Trigonal AgBiBr4 from first principles

The starting structure is that of PbI2 (R-3m), with I replaced by Br and Pb replaced by equal parts of Ag and Bi in one ordered arrangement.

How was it computed?
VASP relaxed the cell in PBE+D3(BJ), with PBE PAW potentials (Br, Ag, Bi_d), a 450 eV cutoff, Gaussian smearing of 0.1 eV.

Computing times, on virtual CPUs of a shared server
Method | k-points | One run
PBE+D3(BJ) (VASP) | 9×9×9 | 5 min on 1 CPU
One run is the wall time to compute the 6-atom cell from scratch, at fixed geometry with those k-points, plus any analysis of its bands, orbitals and charges, which differs between methods.

A machine-learned potential finds that this structure, once disturbed, distorts and gains at least 195 meV per atom. The density of states is a broadened average over interpolated bands, and can be 20% or more from the value at the Fermi level itself. The orbitals' densities at the program's own Fermi level add up to more than the PBE+D3(BJ) density of states. Two such values in three are over 10% too low, and some by half. The formation energy's elemental references include the Br2 molecule.

Where are the atoms?
The crystal is trigonal (R-3m). Its primitive cell in extended XYZ format, in Å:
6
Lattice="2.1448 3.7148 0 -2.1448 3.7148 0 0 -2.4766 10.8143" pbc="T T T"
Br 0 4.953 7.009
Br 0 0 3.805
Br 0 4.953 1.453
Br 0 0 9.361
Ag 0 0 0
Bi 0 2.477 5.407

What does the calculation predict?
Method | Formation energy (eV/atom) | Volume per atom (Å³) | Density of states at E_F (states/eV per atom)
PBE+D3(BJ) | −0.540 | 28.72 | 0.47

It has no band gap in PBE+D3(BJ), and the states at the Fermi level are mainly Br p and Ag d.